Relaxed structures: MnFeNi2

In MnFeNi2, every Ni atom was replaced by Co or Pd. Each began in the structure of MnFeNi2, and the atoms and the lattice relaxed within its symmetry.

MnFeNi2 (P4/mmm), spin-polarized, relaxed in PBE (VASP):
{"group": "P4/mmm", "cell": {"a": 3.575, "c": 3.573}, "sites": [["Fe", "1a", 0, 0, 0], ["Mn", "1c", 0.5, 0.5, 0], ["Ni", "2e", 0, 0.5, 0.5]]}

MnFePd2 (P4/mmm), held on the lattice of MnFeNi2, spin-polarized, relaxed in PBE (VASP):
{"group": "P4/mmm", "cell": {"a": 3.575, "c": 3.573}, "sites": [["Fe", "1a", 0, 0, 0], ["Mn", "1c", 0.5, 0.5, 0], ["Pd", "2e", 0, 0.5, 0.5]]}
